Relaxed structures: WMo

A uniaxial stress strained WMo along [001]. Positive strain is tensile. Indices refer to the conventional cell of the ordered crystal (Cmmm). On the cubic axes of the simpler crystal in which Mo and W aren't told apart, [001] is of the type <110>. The atoms and the rest of the lattice relaxed, so that the only stress is the imposed one.

WMo (Cmmm), +0.5% uniaxial strain along [001], relaxed in PBEsol (VASP):
{"group": "Cmmm", "cell": {"a": 3.139, "b": 4.433, "c": 4.476}, "sites": [["Mo", "2a", 0, 0, 0], ["W", "2c", 0, 0.5, 0.5]]}

WMo (Cmmm), +1% uniaxial strain along [001], relaxed in PBEsol (VASP):
{"group": "Cmmm", "cell": {"a": 3.136, "b": 4.424, "c": 4.498}, "sites": [["Mo", "2a", 0, 0, 0], ["W", "2c", 0, 0.5, 0.5]]}

WMo (Cmmm), +1.5% uniaxial strain along [001], relaxed in PBEsol (VASP):
{"group": "Cmmm", "cell": {"a": 3.133, "b": 4.415, "c": 4.521}, "sites": [["Mo", "2a", 0, 0, 0], ["W", "2c", 0, 0.5, 0.5]]}

WMo (Cmmm), +1.5% uniaxial strain along [001], other dimensions held, relaxed in PBEsol (VASP):
{"group": "Cmmm", "cell": {"a": 3.142, "b": 4.442, "c": 4.521}, "sites": [["Mo", "2a", 0, 0, 0], ["W", "2c", 0, 0.5, 0.5]]}
